Relaxed structures: CuTi4InSe8

One point defect at a time was put into CuTi4InSe8: Se vacancy (next to 1 In and 3 Ti); Se vacancy (next to 1 Cu and 3 Ti). The perfect cell has 28 atoms. Its lattice was held, and the atoms relaxed.

CuTi4InSe8 (I-4m2), spin-polarized, relaxed in r2SCAN:
{"group": "I-4m2", "cell": {"a": 7.601, "c": 10.75}, "sites": [["Cu", "2a", 0, 0, 0], ["In", "2c", 0, 0.5, 0.25], ["Se", "8i", 0, 0.2225, 0.3888], ["Se", "8i", 0, 0.2543, 0.8729], ["Ti", "8i", 0, 0.2751, 0.6376]]}

CuTi4InSe8 (started in I-4m2), spin-polarized, relaxed in PBEsol:
{"group": "F-43m", "cell": {"a": 10.614}, "sites": [["Cu", "4a", 0, 0, 0], ["In", "4d", 0.25, 0.25, 0.75], ["Se", "16e", 0.1096, 0.1096, 0.6096], ["Se", "16e", 0.1255, 0.1255, 0.1255], ["Ti", "16e", 0.1406, 0.1406, 0.3594]]}

CuTi4InSe8 (I-4m2), spin-polarized, relaxed in r2SCAN+rVV10:
{"group": "I-4m2", "cell": {"a": 7.569, "c": 10.704}, "sites": [["Cu", "2a", 0, 0, 0], ["In", "2c", 0, 0.5, 0.25], ["Se", "8i", 0, 0.2225, 0.3888], ["Se", "8i", 0, 0.2537, 0.8733], ["Ti", "8i", 0, 0.2752, 0.6378]]}

A neutral Se vacancy (next to 1 In and 3 Ti) in CuTi4InSe8 (I-4m2), 28-atom cell, spin-polarized, relaxed in r2SCAN:
27
Lattice="-5.3748 0 5.3748 -5.3748 0 -5.3748 0 -10.7495 0" pbc="T T T"
Cu -5.339 -0.058 -5.339
Se -4.2 -4.039 -4.2
Se -4.061 -9.266 -4.061
Ti -4.024 -6.661 -4.024
Ti -6.8 -3.863 -3.722
In -2.198 -3.162 -2.198
Ti -1.567 -7.05 -1.567
Ti -3.897 -9.33 -1.515
Se -1.372 -9.489 -1.372
Se -4.049 -6.748 -1.438
Ti -9.097 -3.863 -1.425
Ti -6.806 -1.483 -1.432
Se -6.637 -4.017 -1.262
Se -4.134 -1.236 -1.316
Se -6.585 -9.541 -1.211
Cu -5.271 -5.432 0.103
Se -1.301 -6.469 1.062
Se -4.217 -9.447 1.157
Se -6.69 -1.236 1.241
Se -6.813 -6.748 1.325
Ti -4.085 -1.321 1.289
Se -3.969 -3.948 1.406
Se -1.435 -1.357 1.374
Ti -6.89 -9.33 1.478
In -2.689 -8.006 2.686
Se -4.001 -1.357 3.94
Se -4.312 -6.469 4.074

A neutral Se vacancy (next to 1 In and 3 Ti) in CuTi4InSe8 (I-4m2), 28-atom cell, spin-polarized, relaxed in PBEsol:
27
Lattice="-5.3068 0 5.3068 -5.3068 0 -5.3068 0 -10.6137 0" pbc="T T T"
Se -4.066 -9.21 -4.066
Se -4.125 -4.031 -4.125
Ti -3.89 -6.694 -3.89
Se -6.682 -1.305 -3.901
Ti -6.71 -3.776 -3.651
In -2.153 -3.289 -2.153
Ti -1.58 -6.952 -1.58
Ti -3.939 -9.246 -1.54
Se -1.416 -9.37 -1.416
Se -4.036 -6.686 -1.397
Ti -8.958 -3.776 -1.403
Se -9.208 -1.305 -1.375
Se -6.56 -9.312 -1.253
Ti -6.59 -1.272 -1.283
Se -4.005 -1.252 -1.254
Se -6.522 -3.865 -1.215
Cu -0.043 -0.057 -0.043
Cu -5.223 -5.337 0.083
Se -1.242 -6.341 0.997
Se -4.208 -9.412 1.099
Se -6.703 -6.686 1.27
Se -6.56 -1.252 1.302
Ti -6.847 -9.246 1.368
Se -3.909 -3.933 1.398
Ti -3.934 -1.409 1.373
In -2.781 -7.788 2.526
Se -4.31 -6.341 4.065

A neutral Se vacancy (next to 1 In and 3 Ti) in CuTi4InSe8 (I-4m2), 28-atom cell, spin-polarized, relaxed in r2SCAN+rVV10:
27
Lattice="-5.352 0 5.352 -5.352 0 -5.352 0 -10.704 0" pbc="T T T"
Cu -5.316 -0.057 -5.316
Se -4.17 -4.011 -4.17
Se -4.049 -9.226 -4.049
Ti -4.002 -6.632 -4.002
Ti -6.771 -3.844 -3.719
In -8.025 -7.97 -2.673
In -2.167 -3.165 -2.167
Ti -1.562 -7.008 -1.562
Ti -3.878 -9.293 -1.509
Se -1.36 -9.444 -1.36
Se -4.041 -6.717 -1.429
Ti -9.071 -3.844 -1.419
Ti -6.777 -1.481 -1.425
Se -6.613 -4.008 -1.261
Se -4.109 -1.244 -1.321
Se -6.555 -9.506 -1.203
Cu -5.253 -5.406 0.099
Se -1.295 -6.44 1.057
Se -4.199 -9.405 1.153
Se -6.673 -1.244 1.243
Se -6.781 -6.717 1.311
Ti -4.072 -1.315 1.28
Se -3.959 -3.93 1.393
Se -1.432 -1.342 1.363
Ti -6.861 -9.293 1.474
Se -3.989 -1.342 3.92
Se -4.295 -6.44 4.057

A neutral Se vacancy (next to 1 Cu and 3 Ti) in CuTi4InSe8 (I-4m2), 28-atom cell, spin-polarized, relaxed in r2SCAN:
27
Lattice="-5.3748 0 5.3748 -5.3748 0 -5.3748 0 -10.7495 0" pbc="T T T"
Se -6.546 -6.643 -4.171
Se -4.113 -4.197 -4.113
Se -6.681 -1.308 -4.06
Se -3.954 -9.406 -3.954
Ti -3.899 -6.869 -3.899
Ti -6.765 -3.871 -3.939
In -7.958 -8.117 -2.584
In -2.617 -2.676 -2.617
Ti -6.92 -1.482 -1.545
Ti -3.72 -9.35 -1.432
Ti -1.443 -7.103 -1.443
Se -6.742 -4.018 -1.367
Ti -9.314 -3.871 -1.39
Se -3.962 -6.813 -1.337
Se -9.435 -1.308 -1.306
Se -9.546 -6.643 -1.172
Se -1.194 -4.301 -1.194
Cu -1.1 -9.79 -1.1
Se -6.472 -9.597 -1.097
Se -4.147 -1.22 -1.144
Cu -5.346 -5.403 0.029
Se -6.519 -1.22 1.227
Se -4.108 -9.561 1.266
Se -6.712 -6.813 1.413
Se -3.95 -4.037 1.424
Ti -3.797 -1.499 1.578
Ti -6.807 -9.35 1.655

A neutral Se vacancy (next to 1 Cu and 3 Ti) in CuTi4InSe8 (I-4m2), 28-atom cell, spin-polarized, relaxed in PBEsol:
27
Lattice="-5.3068 0 5.3068 -5.3068 0 -5.3068 0 -10.6137 0" pbc="T T T"
Se -6.425 -6.508 -4.091
Se -4.107 -4.19 -4.107
Se -3.969 -9.358 -3.969
Ti -3.768 -6.908 -3.768
Ti -6.757 -3.739 -3.81
In -7.866 -8.012 -2.559
In -2.601 -2.721 -2.601
Ti -3.64 -9.233 -1.455
Ti -6.842 -1.454 -1.536
Ti -1.4 -7.033 -1.4
Ti -9.117 -3.739 -1.45
Se -3.893 -6.723 -1.285
Se -6.623 -3.956 -1.316
Cu -1.051 -9.722 -1.051
Se -6.373 -9.48 -1.066
Se -9.398 -6.508 -1.118
Se -1.131 -4.253 -1.131
Se -4.122 -1.209 -1.149
Cu -5.286 -5.355 0.021
Se -4.091 -9.438 1.216
Se -6.456 -1.209 1.185
Se -1.294 -1.24 1.248
Se -6.592 -6.723 1.413
Se -3.942 -3.978 1.365
Ti -3.776 -1.457 1.531
Ti -6.762 -9.233 1.667
Se -4.059 -1.24 4.013

A neutral Se vacancy (next to 1 Cu and 3 Ti) in CuTi4InSe8 (I-4m2), 28-atom cell, spin-polarized, relaxed in r2SCAN+rVV10:
27
Lattice="-5.352 0 5.352 -5.352 0 -5.352 0 -10.704 0" pbc="T T T"
Se -6.519 -6.605 -4.147
Se -4.097 -4.182 -4.097
Se -3.949 -9.381 -3.949
Ti -3.88 -6.853 -3.88
Ti -6.736 -3.839 -3.925
In -7.919 -8.083 -2.567
In -2.606 -2.669 -2.606
Ti -6.899 -1.466 -1.547
Ti -3.689 -9.316 -1.427
Ti -1.428 -7.095 -1.428
Se -6.713 -3.997 -1.361
Ti -9.277 -3.839 -1.384
Se -3.944 -6.784 -1.329
Se -9.499 -6.605 -1.167
Se -1.19 -4.291 -1.19
Cu -1.072 -9.805 -1.072
Se -6.437 -9.554 -1.085
Se -4.14 -1.22 -1.145
Cu -5.325 -5.38 0.027
Se -6.497 -1.22 1.212
Se -4.092 -9.511 1.26
Se -1.298 -1.279 1.286
Se -6.681 -6.784 1.408
Se -3.937 -4.017 1.415
Ti -3.787 -1.481 1.565
Ti -6.779 -9.316 1.663
Se -4.066 -1.279 4.054
